Relaxed structures: ZrNbGa

Films of ZrNbGa with (100) faces were cut to different thicknesses. Each has the bulk's composition, and bare surfaces. Indices refer to the conventional cell of the ordered crystal (I4/mmm). The in-plane lattice was held at the bulk's, and all atoms relaxed.

The (100) surface of ZrNbGa (I4/mmm), 3.8 Å film, relaxed in r2SCAN:
12
Lattice="15.2326 0 0 0 3.8566 0 0 0 14.9116" pbc="T T F"
Nb 0 0 6.186
Ga 2.079 1.928 6.245
Ga 13.153 1.928 6.245
Zr 4.964 1.928 6.849
Zr 10.269 1.928 6.849
Nb 7.616 0 6.926
Nb 0 1.928 7.986
Zr 2.652 0 8.063
Zr 12.58 0 8.063
Ga 5.537 0 8.666
Ga 9.696 0 8.666
Nb 7.616 1.928 8.725

The (100) surface of ZrNbGa (I4/mmm), 3.8 Å film, relaxed in PBEsol:
12
Lattice="15.0917 0 0 0 3.8235 0 0 0 14.9116" pbc="T T F"
Nb 0 0 6.168
Ga 2.062 1.912 6.186
Ga 13.03 1.912 6.186
Nb 7.546 0 6.948
Zr 4.926 1.912 6.898
Zr 10.166 1.912 6.898
Zr 2.62 0 8.014
Zr 12.472 0 8.014
Nb 0 1.912 7.964
Ga 5.484 0 8.725
Ga 9.607 0 8.725
Nb 7.546 1.912 8.744

The (100) surface of ZrNbGa (I4/mmm), 5.7 Å film, relaxed in r2SCAN:
18
Lattice="15.2326 0 0 0 3.8566 0 0 0 16.8233" pbc="T T F"
Nb 7.616 0 6.481
Ga 2.051 1.928 6.537
Ga 13.182 1.928 6.537
Nb 0 0 6.572
Zr 5.045 1.928 6.653
Zr 10.188 1.928 6.653
Zr 2.855 0 8.412
Ga 5.659 0 8.412
Ga 9.574 0 8.412
Zr 12.377 0 8.412
Nb 0 1.928 8.412
Nb 7.616 1.928 8.412
Zr 5.045 1.928 10.17
Zr 10.188 1.928 10.17
Nb 0 0 10.252
Nb 7.616 0 10.342
Ga 2.051 1.928 10.286
Ga 13.182 1.928 10.286

The (100) surface of ZrNbGa (I4/mmm), 5.7 Å film, relaxed in PBEsol:
18
Lattice="15.0917 0 0 0 3.8235 0 0 0 16.8233" pbc="T T F"
Nb 7.546 0 6.486
Ga 2.04 1.912 6.531
Ga 13.051 1.912 6.531
Nb 0 0 6.614
Zr 4.993 1.912 6.679
Zr 10.099 1.912 6.679
Zr 2.842 0 8.412
Ga 5.617 0 8.412
Ga 9.475 0 8.412
Zr 12.25 0 8.412
Nb 0 1.912 8.412
Nb 7.546 1.912 8.412
Zr 4.993 1.912 10.144
Zr 10.099 1.912 10.144
Nb 0 0 10.209
Nb 7.546 0 10.337
Ga 2.04 1.912 10.292
Ga 13.051 1.912 10.292

The (100) surface of ZrNbGa (I4/mmm), 7.6 Å film, relaxed in r2SCAN:
24
Lattice="15.2326 0 0 0 3.8566 0 0 0 18.7349" pbc="T T F"
Nb 0 0 6.277
Ga 2.098 1.928 6.372
Ga 13.135 1.928 6.372
Nb 7.616 0 6.678
Zr 5.113 1.928 6.722
Zr 10.119 1.928 6.722
Nb 0 1.928 8.132
Zr 2.8 0 8.269
Zr 12.433 0 8.269
Ga 5.612 0 8.607
Ga 9.62 0 8.607
Nb 7.616 1.928 8.583
Ga 2.004 1.928 10.128
Ga 13.228 1.928 10.128
Nb 0 0 10.152
Zr 4.816 1.928 10.466
Zr 10.416 1.928 10.466
Nb 7.616 0 10.603
Zr 2.503 0 12.013
Zr 12.729 0 12.013
Nb 0 1.928 12.057
Ga 5.518 0 12.363
Ga 9.714 0 12.363
Nb 7.616 1.928 12.458

The (100) surface of ZrNbGa (I4/mmm), 7.6 Å film, relaxed in PBEsol:
24
Lattice="15.0917 0 0 0 3.8235 0 0 0 18.7349" pbc="T T F"
Nb 0 0 6.28
Ga 2.089 1.912 6.359
Ga 13.003 1.912 6.359
Nb 7.546 0 6.727
Zr 5.085 1.912 6.765
Zr 10.007 1.912 6.765
Nb 0 1.912 8.118
Zr 2.787 0 8.252
Zr 12.304 0 8.252
Ga 5.559 0 8.647
Ga 9.532 0 8.647
Nb 7.546 1.912 8.625
Nb 0 0 10.11
Ga 1.986 1.912 10.087
Ga 13.105 1.912 10.087
Zr 4.759 1.912 10.482
Zr 10.333 1.912 10.482
Nb 7.546 0 10.617
Zr 2.461 0 11.97
Zr 12.631 0 11.97
Nb 0 1.912 12.008
Ga 5.457 0 12.376
Ga 9.635 0 12.376
Nb 7.546 1.912 12.455

The (100) surface of ZrNbGa (I4/mmm), 9.6 Å film, relaxed in r2SCAN:
30
Lattice="15.2326 0 0 0 3.8566 0 0 0 20.6465" pbc="T T F"
Nb 0 0 6.466
Nb 7.616 0 6.532
Ga 2.051 1.928 6.491
Ga 13.182 1.928 6.491
Zr 5.046 1.928 6.584
Zr 10.186 1.928 6.584
Nb 0 1.928 8.338
Zr 2.76 0 8.38
Ga 5.59 0 8.426
Ga 9.643 0 8.426
Zr 12.473 0 8.38
Nb 7.616 1.928 8.4
Nb 0 0 10.323
Nb 7.616 0 10.323
Ga 2.042 1.928 10.323
Zr 4.922 1.928 10.323
Zr 10.311 1.928 10.323
Ga 13.19 1.928 10.323
Ga 5.59 0 12.221
Ga 9.643 0 12.221
Nb 7.616 1.928 12.247
Zr 2.76 0 12.266
Zr 12.473 0 12.266
Nb 0 1.928 12.308
Nb 7.616 0 14.114
Zr 5.046 1.928 14.062
Zr 10.186 1.928 14.062
Nb 0 0 14.181
Ga 2.051 1.928 14.156
Ga 13.182 1.928 14.156

The (100) surface of ZrNbGa (I4/mmm), 9.6 Å film, relaxed in PBEsol:
30
Lattice="15.0917 0 0 0 3.8235 0 0 0 20.6465" pbc="T T F"
Nb 0 0 6.497
Ga 2.031 1.912 6.506
Ga 13.06 1.912 6.506
Nb 7.546 0 6.56
Zr 5.002 1.912 6.617
Zr 10.09 1.912 6.617
Zr 2.742 0 8.384
Ga 5.538 0 8.449
Ga 9.554 0 8.449
Zr 12.35 0 8.384
Nb 0 1.912 8.37
Nb 7.546 1.912 8.415
Nb 0 0 10.323
Nb 7.546 0 10.323
Ga 2.033 1.912 10.323
Zr 4.875 1.912 10.323
Zr 10.217 1.912 10.323
Ga 13.059 1.912 10.323
Ga 5.538 0 12.198
Ga 9.554 0 12.198
Nb 7.546 1.912 12.231
Zr 2.742 0 12.263
Zr 12.35 0 12.263
Nb 0 1.912 12.276
Zr 5.002 1.912 14.03
Zr 10.09 1.912 14.03
Nb 0 0 14.15
Nb 7.546 0 14.086
Ga 2.031 1.912 14.141
Ga 13.06 1.912 14.141
